Relaxed structures: CdS

Films of CdS with (110) faces were cut to different thicknesses. Each has the bulk's composition, and bare surfaces. The in-plane lattice was held at the bulk's, and all atoms relaxed.

The (110) surface of CdS (Fm-3m), 5.7 Å film, relaxed in PBEsol (GPAW):
6
Lattice="3.8121 0 0 0 5.3912 0 0 0 16.8136" pbc="T T F"
S 1.906 0 6.524
Cd 1.906 2.696 6.619
Cd 0 0 8.407
S 0 2.696 8.407
Cd 1.906 2.696 10.194
S 1.906 0 10.29

The (110) surface of CdS (Fm-3m), 5.7 Å film, relaxed in PBE (SIESTA):
6
Lattice="3.8921 0 0 0 5.5042 0 0 0 16.8136" pbc="T T F"
S 1.946 0 6.489
Cd 1.946 2.752 6.583
Cd 0 0 8.407
S 0 2.752 8.407
Cd 1.946 2.752 10.231
S 1.946 0 10.324

The (110) surface of CdS (Fm-3m), 9.5 Å film, relaxed in PBEsol (GPAW):
10
Lattice="3.8121 0 0 0 5.3912 0 0 0 20.6272" pbc="T T F"
S 1.906 0 6.504
Cd 1.906 2.696 6.673
Cd 0 0 8.292
S 0 2.696 8.406
S 1.906 0 10.314
Cd 1.906 2.696 10.314
S 0 2.696 12.222
Cd 0 0 12.336
Cd 1.906 2.696 13.954
S 1.906 0 14.123

The (110) surface of CdS (Fm-3m), 9.5 Å film, relaxed in PBE (SIESTA):
10
Lattice="3.8921 0 0 0 5.5042 0 0 0 20.6272" pbc="T T F"
S 1.946 0 6.422
Cd 1.946 2.752 6.61
Cd 0 0 8.228
S 0 2.752 8.365
S 1.946 0 10.314
Cd 1.946 2.752 10.314
S 0 2.752 12.262
Cd 0 0 12.399
Cd 1.946 2.752 14.018
S 1.946 0 14.206

The (110) surface of CdS (Fm-3m), 13.3 Å film, relaxed in PBEsol (GPAW):
14
Lattice="3.8121 0 0 0 5.3912 0 0 0 24.4409" pbc="T T F"
S 1.906 0 6.487
Cd 1.906 2.696 6.69
Cd 0 0 8.252
S 0 2.696 8.411
S 1.906 0 10.305
Cd 1.906 2.696 10.364
Cd 0 0 12.22
S 0 2.696 12.22
S 1.906 0 14.135
Cd 1.906 2.696 14.076
S 0 2.696 16.03
Cd 0 0 16.189
Cd 1.906 2.696 17.751
S 1.906 0 17.954

The (110) surface of CdS (Fm-3m), 13.3 Å film, relaxed in PBE (SIESTA):
14
Lattice="3.8921 0 0 0 5.5042 0 0 0 24.4409" pbc="T T F"
S 1.946 0 6.355
Cd 1.946 2.752 6.596
Cd 0 0 8.132
S 0 2.752 8.335
S 1.946 0 10.263
Cd 1.946 2.752 10.341
Cd 0 0 12.22
S 0 2.752 12.22
Cd 1.946 2.752 14.1
S 1.946 0 14.177
S 0 2.752 16.106
Cd 0 0 16.309
Cd 1.946 2.752 17.845
S 1.946 0 18.086

The (110) surface of CdS (Fm-3m), 17.2 Å film, relaxed in PBEsol (GPAW):
18
Lattice="3.8121 0 0 0 5.3912 0 0 0 28.2545" pbc="T T F"
S 1.906 0 6.478
Cd 1.906 2.696 6.696
Cd 0 0 8.236
S 0 2.696 8.413
S 1.906 0 10.298
Cd 1.906 2.696 10.381
Cd 0 0 12.184
S 0 2.696 12.226
S 1.906 0 14.127
Cd 1.906 2.696 14.127
S 0 2.696 16.028
Cd 0 0 16.07
Cd 1.906 2.696 17.873
S 1.906 0 17.957
S 0 2.696 19.841
Cd 0 0 20.018
Cd 1.906 2.696 21.559
S 1.906 0 21.776

The (110) surface of CdS (Fm-3m), 17.2 Å film, relaxed in PBE (SIESTA):
18
Lattice="3.8921 0 0 0 5.5042 0 0 0 28.2545" pbc="T T F"
S 1.946 0 6.305
Cd 1.946 2.752 6.569
Cd 0 0 8.074
S 0 2.752 8.303
S 1.946 0 10.214
Cd 1.946 2.752 10.33
Cd 0 0 12.132
S 0 2.752 12.193
S 1.946 0 14.127
Cd 1.946 2.752 14.127
Cd 0 0 16.122
S 0 2.752 16.061
Cd 1.946 2.752 17.925
S 1.946 0 18.04
S 0 2.752 19.952
Cd 0 0 20.18
Cd 1.946 2.752 21.686
S 1.946 0 21.95
